Relaxed structures: Cs2NbF6

One point defect at a time was put into Cs2NbF6: Cs vacancy; Cs interstitial. The perfect cell has 27 atoms. Its lattice was held, and the atoms relaxed.

Cs2NbF6 (P-3m1), relaxed in PBE (Quantum ESPRESSO):
{"group": "P-3m1", "cell": {"a": 6.447, "c": 5.15}, "sites": [["Cs", "2d", "1/3", "2/3", 0.6972], ["F", "6i", 0.1495, 0.299, 0.2141], ["Nb", "1a", 0, 0, 0]]}

A neutral Cs vacancy in Cs2NbF6 (P-3m1), 27-atom cell, relaxed in PBE (Quantum ESPRESSO):
{"group": "R3", "cell": {"a": 11.166, "c": 15.45}, "sites": [["Cs", "3a", 0, 0, 0.5575], ["Cs", "3a", 0, 0, 0.8966], ["Cs", "9b", 0.0014, 0.69, 0.1103], ["F", "9b", 0.0023, 0.1838, 0.7375], ["F", "9b", 0.0026, 0.4767, 0.5945], ["F", "9b", 0.0043, 0.4827, 0.2608], ["F", "9b", 0.0071, 0.1942, 0.4066], ["F", "9b", 0.1444, 0.4745, 0.7343], ["F", "9b", 0.1582, 0.345, 0.2621], ["Nb", "9b", 0.0066, 0.3354, 0.3317]]}

A neutral Cs interstitial in Cs2NbF6 (P-3m1), 27-atom cell, relaxed in PBE (Quantum ESPRESSO):
{"group": "P-1", "cell": {"a": 8.251, "b": 8.251, "c": 8.251, "alpha": 85.16, "beta": 85.16, "gamma": 85.16}, "sites": [["Cs", "1b", 0, 0, 0.5], ["Cs", "2i", 0.0933, 0.3996, 0.7306], ["Cs", "2i", 0.3711, 0.9116, 0.6793], ["Cs", "2i", 0.3828, 0.7094, 0.0992], ["F", "2i", 0.0131, 0.9669, 0.1675], ["F", "2i", 0.0623, 0.7144, 0.9358], ["F", "2i", 0.0789, 0.2964, 0.3418], ["F", "2i", 0.2755, 0.3622, 0.0814], ["F", "2i", 0.278, 0.5965, 0.4421], ["F", "2i", 0.2943, 0.0675, 0.969], ["F", "2i", 0.3068, 0.0408, 0.284], ["F", "2i", 0.4193, 0.2761, 0.5705], ["F", "2i", 0.4281, 0.5622, 0.7298], ["Nb", "1h", 0.5, 0.5, 0.5], ["Nb", "2i", 0.1406, 0.1696, 0.141]]}
